Relaxed structures: Mn3Ga

The outermost plane of Ga on both faces of a (10-10) film of Mn3Ga was replaced by Al, Zn or In. The film has 16 atoms in its cell. They relaxed, at the in-plane lattice that an earlier step gave it.

A (10-10) film of Mn3Ga, about 9 Å thick, spin-polarized, not the ground state, relaxed in PBEsol (doubtful):
16
Lattice="5.0627 0 0 0 4.0852 0 0 0 20.3068" pbc="T T F"
Ga 0 3.064 6.39
Mn 2.531 3.064 6.578
Mn 1.288 1.021 7.23
Mn 3.774 1.021 7.23
Mn 1.321 3.064 8.657
Mn 3.741 3.064 8.657
Ga 0 1.021 9.42
Mn 2.531 1.021 9.367
Mn 0 3.064 10.939
Ga 2.531 3.064 10.886
Mn 1.21 1.021 11.65
Mn 3.853 1.021 11.65
Mn 1.243 3.064 13.077
Mn 3.82 3.064 13.077
Mn 0 1.021 13.729
Ga 2.531 1.021 13.916

A (10-10) film of Mn3Ga, about 9 Å thick, with Al for the outermost Ga, spin-polarized, relaxed in PBEsol (doubtful):
16
Lattice="5.0627 0 0 0 4.0852 0 0 0 20.5267" pbc="T T F"
Al 0 3.064 6.401
Mn 2.531 3.064 6.859
Mn 1.248 1.021 7.242
Mn 3.815 1.021 7.242
Mn 1.256 3.064 8.787
Mn 3.806 3.064 8.787
Mn 2.531 1.021 9.347
Ga 0 1.021 9.533
Ga 2.531 3.064 10.994
Mn 0 3.064 11.18
Mn 1.275 1.021 11.74
Mn 3.788 1.021 11.74
Mn 1.284 3.064 13.285
Mn 3.779 3.064 13.285
Mn 0 1.021 13.667
Al 2.531 1.021 14.126

A (10-10) film of Mn3Ga, about 9 Å thick, with Al for the outermost Ga, spin-polarized, relaxed in r2SCAN (doubtful):
16
Lattice="5.0627 0 0 0 4.0852 0 0 0 20.5267" pbc="T T F"
Al 0 3.064 6.252
Mn 2.531 3.064 6.801
Mn 1.242 1.021 7.094
Mn 3.82 1.021 7.094
Mn 1.242 3.064 8.815
Mn 3.82 3.064 8.815
Mn 2.531 1.021 9.234
Ga 0 1.021 9.531
Ga 2.531 3.064 10.996
Mn 0 3.064 11.293
Mn 1.289 1.021 11.711
Mn 3.774 1.021 11.711
Mn 1.289 3.064 13.433
Mn 3.774 3.064 13.433
Mn 0 1.021 13.726
Al 2.531 1.021 14.275

A (10-10) film of Mn3Ga, about 9 Å thick, with Zn for the outermost Ga, spin-polarized, relaxed in PBEsol (doubtful):
16
Lattice="5.0627 0 0 0 4.0852 0 0 0 20.5267" pbc="T T F"
Zn 0 3.064 6.417
Mn 2.531 3.064 6.817
Mn 1.252 1.021 7.268
Mn 3.811 1.021 7.268
Mn 1.271 3.064 8.789
Mn 3.792 3.064 8.789
Mn 2.531 1.021 9.353
Ga 0 1.021 9.527
Ga 2.531 3.064 10.999
Mn 0 3.064 11.173
Mn 1.261 1.021 11.737
Mn 3.802 1.021 11.737
Mn 1.28 3.064 13.259
Mn 3.783 3.064 13.259
Mn 0 1.021 13.71
Zn 2.531 1.021 14.11

A (10-10) film of Mn3Ga, about 9 Å thick, with In for the outermost Ga, spin-polarized, relaxed in PBEsol (doubtful):
16
Lattice="5.0627 0 0 0 4.0852 0 0 0 20.5267" pbc="T T F"
In 0 3.064 6.038
Mn 2.531 3.064 6.864
Mn 1.279 1.021 7.264
Mn 3.784 1.021 7.264
Mn 1.251 3.064 8.776
Mn 3.811 3.064 8.776
Mn 2.531 1.021 9.356
Ga 0 1.021 9.534
Ga 2.531 3.064 10.993
Mn 0 3.064 11.17
Mn 1.28 1.021 11.75
Mn 3.783 1.021 11.75
Mn 1.253 3.064 13.263
Mn 3.81 3.064 13.263
Mn 0 1.021 13.663
In 2.531 1.021 14.489
